Computed properties of AgInFe2Te4 (I-42m)

The starting structure is that of AgMn2InTe4 (I-42m), with Mn replaced by Fe.

Method
The geometry is from PBEsol (VASP, 450 eV cutoff) under symmetry constraints. Values from the machine-learned potential MACE-MPA-0 follow a separate relaxation.

Computing times, on virtual CPUs of a shared server
Method | k-points | One run
PBEsol (VASP) | 8×8×8 | 2.7 min on 8 CPUs
MACE-MPA-0 | n/a | under 1 s on 1 CPU
One run is the wall time to compute the 8-atom cell from scratch, at fixed geometry with those k-points, plus any analysis of its bands, orbitals and charges, which differs between methods.

The density of states is a broadened average over interpolated bands, and can be 20% or more from the value at the Fermi level itself. Bulk AgInFe2Te4 was computed with one antiparallel order, which can lower its symmetry. At its relaxed geometry under PBEsol, the parallel order ends about 235 meV per magnetic atom higher, and no other order was tried.

Structure
The crystal is tetragonal (I-42m). Its primitive cell in fractional coordinates:
a, b, c = 7.493, 7.493, 7.493 Å; α, β, γ = 131.62°, 131.62°, 70.82°
Fe 0.75 0.25 0.5
Fe 0.25 0.75 0.5
Ag 0 0 0
In 0.5 0.5 0
Te 0.1001 0.1001 0.4848
Te 0.8999 0.3847 0
Te 0.6153 0.6153 0.5152
Te 0.3847 0.8999 0

Properties
Property | Method and value
Formation energy (eV/atom) | PBEsol gives 0.047, MACE-MPA-0 gives −0.031
Volume per atom (Å³) | PBEsol gives 28.78, MACE-MPA-0 gives 31.30
Bulk modulus (GPa) | MACE-MPA-0 gives 43
Density of states at E_F (states/eV per atom) | PBEsol gives 0.89

It has no band gap in PBEsol, and the states at the Fermi level are mainly Fe d.

Stability
At 0 K, MACE-MPA-0 finds no imaginary vibration in a supercell of 64 atoms. In PBEsol it is unstable against its elements.